Relaxed structures: HfZrTaNb2N5

In HfZrTaNb2N5, every Ta atom was replaced by V, Mo or W. Each began in the structure of HfZrTaNb2N5, and the atoms and the lattice relaxed within its symmetry.

HfZrTaNb2N5 (Imm2), unstable to distortion according to a learned potential, relaxed in PBE (VASP):
{"group": "Imm2", "cell": {"a": 3.159, "b": 4.452, "c": 15.977}, "sites": [["Hf", "2b", 0, 0.5, 0.0015], ["N", "2a", 0, 0, 0.2029], ["N", "2a", 0, 0, 0.4042], ["N", "2a", 0, 0, 0.5978], ["N", "2a", 0, 0, 0.7999], ["N", "2a", 0, 0, 0.9948], ["Nb", "2b", 0, 0.5, 0.6002], ["Nb", "2b", 0, 0.5, 0.8058], ["Ta", "2b", 0, 0.5, 0.3941], ["Zr", "2b", 0, 0.5, 0.1987]]}
